CrNiO2 (P3m1)

This crystal was derived from FeNiO2 (P3m1; itself made from NiO by substitution) by replacing Fe by Cr.

Method
We optimised the atoms and lattice with plane-wave PBE in VASP, keeping the symmetry. For comparison we relaxed it with the machine-learned potential SevenNet-0.

Computing times, on virtual CPUs of a shared server
Method | k-points | One run
PBE (VASP) | 13×13×2 | 3.6 min on 12 CPUs
SevenNet-0 | n/a | under 1 s on 1 CPU
One run is the wall time to compute the 12-atom cell from scratch, at fixed geometry with those k-points, plus any analysis of its bands, orbitals and charges, which differs between methods.

A machine-learned potential finds that this structure, once disturbed, distorts and gains at least 62 meV per atom. The last PBE run on this cell left a force of 0.32 eV/Å and a stress of 0.9 GPa, so it isn't at rest in the electronic state that this run found. The density of states is a broadened average over interpolated bands, and can be 20% or more from the value at the Fermi level itself. PBE often misses the gap of magnetic compounds like this one. The spins were started parallel, and another order may lie lower.

Structure
The crystal is trigonal (P3m1). Its primitive cell in extended XYZ format, in Å:
12
Lattice="-3.0342 0 0 1.5171 -2.6277 0 0 0 14.7972" pbc="T T T"
O -1.517 -0.876 1.077
O 0 0 3.932
O 0 -1.752 6.019
O -1.517 -0.876 8.602
O 0 0 11.31
O 0 -1.752 13.519
Cr 0 0 0.117
Cr -1.517 -0.876 4.95
Cr -1.517 -0.876 12.277
Ni 0 -1.752 2.421
Ni 0 0 7.447
Ni 0 -1.752 9.712

Properties
Property | PBE | SevenNet-0
Formation energy (eV/atom) | −0.953 | n/a
Spin moment per atom (μB) | 1.13 | n/a
Volume per atom (Å³) | 9.83 | 9.69
Density of states within 0.4 eV of E_F (states/eV per atom) | 0.67 | n/a

It has no band gap in PBE, and the states at the Fermi level are mainly Ni d and Cr d.

Stability
At 0 K, SevenNet-0 finds it unstable, with imaginary vibration at the zone centre (down to 72i cm⁻¹).